Relaxed structures: Hf3ZrO8

In Hf3ZrO8, every O atom was replaced by S or Se. Each began in the structure of Hf3ZrO8, and the atoms and the lattice relaxed within its symmetry.

Hf3ZrO8 (Cmmm), unstable to distortion according to a learned potential, relaxed in PBEsol (VASP):
{"group": "Cmmm", "cell": {"a": 7.116, "b": 10.064, "c": 3.558}, "sites": [["Hf", "2b", 0, 0.5, 0], ["Hf", "4f", 0.25, 0.25, 0.5], ["O", "4j", 0, 0.1264, 0.5], ["O", "4j", 0, 0.3753, 0.5], ["O", "8p", 0.2484, 0.3745, 0], ["Zr", "2a", 0, 0, 0]]}

Hf3ZrS8 (Cmmm), unstable to distortion according to a learned potential, relaxed in PBEsol (VASP):
{"group": "Cmmm", "cell": {"a": 8.087, "b": 12.406, "c": 4.611}, "sites": [["Hf", "2b", 0, 0.5, 0], ["Hf", "4f", 0.25, 0.25, 0.5], ["S", "4j", 0, 0.1178, 0.5], ["S", "4j", 0, 0.3841, 0.5], ["S", "8p", 0.2472, 0.3655, 0], ["Zr", "2a", 0, 0, 0]]}
